Relaxed structures: Ga2AlAs2Sb

The amount of Zn in Ga2AlAs2Sb was varied, by putting it in place of one Ga atom (next to 1 As and 3 Sb) in cells of 54, 24 and 12 atoms. In each cell the atoms and the lattice relaxed.

Ga2AlAs2Sb (P3m1), relaxed in LDA (Quantum ESPRESSO):
{"group": "P3m1", "cell": {"a": 4.077, "c": 10.004}, "sites": [["Al", "1b", "1/3", "2/3", 0.3472], ["As", "1a", 0, 0, 0.7434], ["As", "1c", "2/3", "1/3", 0.4231], ["Ga", "1a", 0, 0, 0.9852], ["Ga", "1c", "2/3", "1/3", 0.6675], ["Sb", "1b", "1/3", "2/3", 0.0836]]}

Ga2AlAs2Sb (P3m1), relaxed in TPSS (VASP):
{"group": "P3m1", "cell": {"a": 4.149, "c": 10.19}, "sites": [["Al", "1b", "1/3", "2/3", 0.3473], ["As", "1a", 0, 0, 0.7437], ["As", "1c", "2/3", "1/3", 0.4224], ["Ga", "1a", 0, 0, 0.9856], ["Ga", "1c", "2/3", "1/3", 0.6671], ["Sb", "1b", "1/3", "2/3", 0.0839]]}

Ga2AlAs2Sb (P3m1), relaxed in r2SCAN+D4 (our DFT code):
{"group": "P3m1", "cell": {"a": 4.105, "c": 10.077}, "sites": [["Al", "1b", "1/3", "2/3", 0.3474], ["As", "1a", 0, 0, 0.7436], ["As", "1c", "2/3", "1/3", 0.4228], ["Ga", "1a", 0, 0, 0.9855], ["Ga", "1c", "2/3", "1/3", 0.667], ["Sb", "1b", "1/3", "2/3", 0.0838]]}

Zn substituting for Ga (next to 1 As and 3 Sb) in Ga2AlAs2Sb (P3m1), 5.56% Zn, relaxed in r2SCAN (our DFT code):
{"group": "R3m", "cell": {"a": 12.315, "c": 30.495}, "sites": [["Al", "9b", 0.2218, 0.1109, 0.1159], ["Al", "9b", 0.222, 0.444, 0.1156], ["Al", "9b", 0.222, 0.444, 0.4494], ["As", "3a", 0, 0, 0.2475], ["As", "3a", 0, 0, 0.5813], ["As", "3a", 0, 0, 0.9145], ["As", "9b", 0.1107, 0.5553, 0.8076], ["As", "9b", 0.111, 0.2219, 0.4747], ["As", "9b", 0.111, 0.5555, 0.4745], ["As", "18c", 0.0003, 0.3327, 0.248], ["Ga", "3a", 0, 0, 0.6614], ["Ga", "3a", 0, 0, 0.9947], ["Ga", "9b", 0.1098, 0.2195, 0.2218], ["Ga", "9b", 0.1105, 0.5553, 0.2224], ["Ga", "9b", 0.1106, 0.5553, 0.5557], ["Ga", "18c", 0.0028, 0.3346, 0.995], ["Sb", "9b", 0.2172, 0.1086, 0.3618], ["Sb", "9b", 0.2219, 0.4438, 0.3615], ["Sb", "9b", 0.222, 0.444, 0.6948], ["Zn", "3a", 0, 0, 0.3259]]}

Zn substituting for Ga (next to 1 As and 3 Sb) in Ga2AlAs2Sb (P3m1), 5.56% Zn, relaxed in PBEsol (our DFT code):
{"group": "R3m", "cell": {"a": 12.287, "c": 30.437}, "sites": [["Al", "9b", 0.1106, 0.5553, 0.884], ["Al", "9b", 0.1108, 0.5554, 0.2179], ["Al", "9b", 0.1109, 0.2219, 0.8841], ["As", "3a", 0, 0, 0.0855], ["As", "3a", 0, 0, 0.4187], ["As", "3a", 0, 0, 0.7525], ["As", "9b", 0.2219, 0.1109, 0.5252], ["As", "9b", 0.222, 0.4439, 0.5257], ["As", "9b", 0.2222, 0.4444, 0.8587], ["As", "18c", 0.001, 0.334, 0.4186], ["Ga", "3a", 0, 0, 0.0053], ["Ga", "3a", 0, 0, 0.3385], ["Ga", "9b", 0.2197, 0.1098, 0.7782], ["Ga", "9b", 0.2219, 0.4438, 0.1108], ["Ga", "9b", 0.2219, 0.4439, 0.7776], ["Ga", "18c", 0.0013, 0.3364, 0.3383], ["Sb", "9b", 0.1081, 0.2161, 0.6383], ["Sb", "9b", 0.1104, 0.5552, 0.9718], ["Sb", "9b", 0.1106, 0.5553, 0.6385], ["Zn", "3a", 0, 0, 0.6744]]}

Zn substituting for Ga (next to 1 As and 3 Sb) in Ga2AlAs2Sb (P3m1), 5.56% Zn, relaxed in r2SCAN+D4 (our DFT code):
{"group": "R3m", "cell": {"a": 12.265, "c": 30.379}, "sites": [["Al", "9b", 0.2219, 0.1109, 0.116], ["Al", "9b", 0.222, 0.444, 0.4494], ["Al", "9b", 0.222, 0.444, 0.1156], ["As", "3a", 0, 0, 0.2474], ["As", "3a", 0, 0, 0.5813], ["As", "3a", 0, 0, 0.9144], ["As", "9b", 0.1107, 0.5553, 0.8076], ["As", "9b", 0.111, 0.2219, 0.4747], ["As", "9b", 0.111, 0.5555, 0.4745], ["As", "18c", 0.0003, 0.3327, 0.248], ["Ga", "3a", 0, 0, 0.6614], ["Ga", "3a", 0, 0, 0.9946], ["Ga", "9b", 0.1098, 0.2196, 0.2218], ["Ga", "9b", 0.1105, 0.5553, 0.2224], ["Ga", "9b", 0.1106, 0.5553, 0.5557], ["Ga", "18c", 0.0029, 0.3346, 0.9949], ["Sb", "9b", 0.217, 0.1085, 0.3618], ["Sb", "9b", 0.2219, 0.4438, 0.3615], ["Sb", "9b", 0.222, 0.444, 0.6948], ["Zn", "3a", 0, 0, 0.3258]]}

Zn substituting for Ga (next to 1 As and 3 Sb) in Ga2AlAs2Sb (P3m1), 12.5% Zn, relaxed in r2SCAN (our DFT code):
{"group": "P3m1", "cell": {"a": 8.182, "c": 10.198}, "sites": [["Al", "1c", "2/3", "1/3", 0.3466], ["Al", "3d", 0.1673, 0.3346, 0.3483], ["As", "1a", 0, 0, 0.7419], ["As", "1b", "1/3", "2/3", 0.4265], ["As", "3d", 0.3343, 0.1671, 0.4233], ["As", "3d", 0.5003, 0.0005, 0.7446], ["Ga", "1b", "1/3", "2/3", 0.6681], ["Ga", "3d", 0.0031, 0.5016, 0.9841], ["Ga", "3d", 0.3312, 0.1656, 0.6655], ["Sb", "1c", "2/3", "1/3", 0.084], ["Sb", "3d", 0.1636, 0.3272, 0.0867], ["Zn", "1a", 0, 0, 0.9757]]}

Zn substituting for Ga (next to 1 As and 3 Sb) in Ga2AlAs2Sb (P3m1), 12.5% Zn, relaxed in PBEsol (our DFT code):
{"group": "P3m1", "cell": {"a": 8.162, "c": 10.178}, "sites": [["Al", "1c", "2/3", "1/3", 0.3459], ["Al", "3d", 0.1673, 0.3345, 0.348], ["As", "1a", 0, 0, 0.7419], ["As", "1b", "1/3", "2/3", 0.4265], ["As", "3d", 0.3344, 0.1672, 0.4234], ["As", "3d", 0.5002, 0.0005, 0.7447], ["Ga", "1b", "1/3", "2/3", 0.6682], ["Ga", "3d", 0.0039, 0.502, 0.9844], ["Ga", "3d", 0.3315, 0.1657, 0.6656], ["Sb", "1c", "2/3", "1/3", 0.0838], ["Sb", "3d", 0.1628, 0.3256, 0.0868], ["Zn", "1a", 0, 0, 0.975]]}

Zn substituting for Ga (next to 1 As and 3 Sb) in Ga2AlAs2Sb (P3m1), 12.5% Zn, relaxed in r2SCAN+D4 (our DFT code):
{"group": "P3m1", "cell": {"a": 8.149, "c": 10.16}, "sites": [["Al", "1c", "2/3", "1/3", 0.3465], ["Al", "3d", 0.1673, 0.3346, 0.3483], ["As", "1a", 0, 0, 0.7417], ["As", "1b", "1/3", "2/3", 0.4265], ["As", "3d", 0.3343, 0.1672, 0.4233], ["As", "3d", 0.5003, 0.0005, 0.7445], ["Ga", "1b", "1/3", "2/3", 0.6682], ["Ga", "3d", 0.0033, 0.5016, 0.984], ["Ga", "3d", 0.3313, 0.1657, 0.6655], ["Sb", "1c", "2/3", "1/3", 0.0841], ["Sb", "3d", 0.1635, 0.327, 0.0869], ["Zn", "1a", 0, 0, 0.9755]]}

Zn substituting for Ga (next to 1 As and 3 Sb) in Ga2AlAs2Sb (P3m1), 25% Zn, relaxed in r2SCAN (our DFT code):
12
Lattice="4.0676 0 0 -2.0338 3.5227 0 0 0 20.5588" pbc="T T T"
Sb 0 2.348 0.884
Al 0 2.348 3.573
As 2.034 1.174 4.336
Ga 2.034 1.174 6.828
As 0 0 7.616
Zn 0 0 10.015
Sb 0 2.348 11.219
Al 0 2.348 13.879
As 2.034 1.174 14.683
Ga 2.034 1.174 17.139
As 0 0 17.944
Ga 0 0 20.377

Zn substituting for Ga (next to 1 As and 3 Sb) in Ga2AlAs2Sb (P3m1), 25% Zn, relaxed in PBEsol (our DFT code):
12
Lattice="4.0566 0 0 -2.0283 3.5131 0 0 0 20.5212" pbc="T T T"
Sb 0 2.342 0.89
Al 0 2.342 3.571
As 2.028 1.171 4.339
Ga 2.028 1.171 6.825
As 0 0 7.614
Zn 0 0 10.003
Sb 0 2.342 11.188
Al 0 2.342 13.839
As 2.028 1.171 14.65
Ga 2.028 1.171 17.099
As 0 0 17.906
Ga 0 0 20.333

Zn substituting for Ga (next to 1 As and 3 Sb) in Ga2AlAs2Sb (P3m1), 25% Zn, relaxed in LDA (Quantum ESPRESSO):
12
Lattice="4.0225 0 0 -2.0112 3.4835 0 0 0 20.3063" pbc="T T T"
Sb 0 2.322 0.88
Al 0 2.322 3.536
As 2.011 1.161 4.299
Ga 2.011 1.161 6.763
As 0 0 7.543
Zn 0 0 9.911
Sb 0 2.322 11.056
Al 0 2.322 13.682
As 2.011 1.161 14.49
Ga 2.011 1.161 16.918
As 0 0 17.716
Ga 0 0 20.122

Zn substituting for Ga (next to 1 As and 3 Sb) in Ga2AlAs2Sb (P3m1), 25% Zn, relaxed in r2SCAN+D4 (our DFT code):
12
Lattice="4.051 0 0 -2.0255 3.5083 0 0 0 20.4825" pbc="T T T"
Sb 0 2.339 0.883
Al 0 2.339 3.56
As 2.026 1.169 4.32
Ga 2.026 1.169 6.802
As 0 0 7.587
Zn 0 0 9.977
Sb 0 2.339 11.177
Al 0 2.339 13.828
As 2.026 1.169 14.629
Ga 2.026 1.169 17.076
As 0 0 17.877
Ga 0 0 20.301
